Crystal record: HgSnAsSb (R3m)

This crystal was derived from ZnSnAsSb (R3m) by replacing Zn by Hg.

We optimised the atoms and lattice with plane-wave r2SCAN in our DFT code, keeping the symmetry. For comparison we relaxed it with PBEsol (our DFT code), the machine-learned potential PET-OMat-S and BEEF-vdW (VASP).

Computing times, on virtual CPUs of a shared AMD EPYC server
Method | k-points | One run
r2SCAN (our DFT code) | 11×11×11 | 1.9 min on 1 CPU
r2SCAN (VASP) | 11×11×11 | not given
PBEsol (our DFT code) | 11×11×11 | 72 s on 1 CPU
BEEF-vdW (VASP) | 11×11×11 | not given
r2SCAN+D3(BJ) (our DFT code) | 11×11×11 | 72 s on 1 CPU
HISS+SOC (our DFT code) | 6×6×6 | 2.1 min on 12 CPUs
HSE06 (our DFT code) | 10×10×10 | 76 s on 12 CPUs
PET-OMat-S | n/a | under 1 s on 1 CPU
One run is the wall time to compute the 4-atom cell from scratch, at fixed geometry with those k-points, plus any analysis of its bands, orbitals and charges, which differs between methods.

BEEF-vdW is a GGA with nonlocal correlation for dispersion forces, fitted with surface chemistry in mind. The density of states is a broadened average over interpolated bands, and can be 20% or more from the value at the Fermi level itself.

data_HgSnAsSb
_symmetry_space_group_name_H-M 'R3m'
_symmetry_Int_Tables_number 160
_cell_length_a 4.486
_cell_length_b 4.486
_cell_length_c 21.95
_cell_angle_alpha 90
_cell_angle_beta 90
_cell_angle_gamma 120
loop_
_atom_site_label
_atom_site_fract_x
_atom_site_fract_y
_atom_site_fract_z
Hg1 0 0 0.9972
As1 0 0 0.6473
Sn1 0 0 0.5285
Sb1 0 0 0.1377

Property | r2SCAN | PBEsol | PET-OMat-S | BEEF-vdW
Formation energy (eV/atom) | −0.001 | 0.039 | 0.039 | 0.091
Volume per atom (Å³) | 31.88 | 31.11 | 33.18 | 34.23
Bulk modulus (GPa) | n/a | 45 | 36 | n/a
Density of states at E_F (states/eV per atom) | 0.08 | 0.12 | n/a | 0.13
Shear modulus (GPa) | n/a | 16 | 13 | n/a
Debye temperature from elasticity (K) | n/a | 162 | 147 | n/a
Highest phonon at Γ (cm⁻¹) | n/a | 212 | 203 | n/a

It has no band gap in r2SCAN. It has none in HSE06 either.

At 0 K, PBEsol finds no imaginary vibration at the zone centre.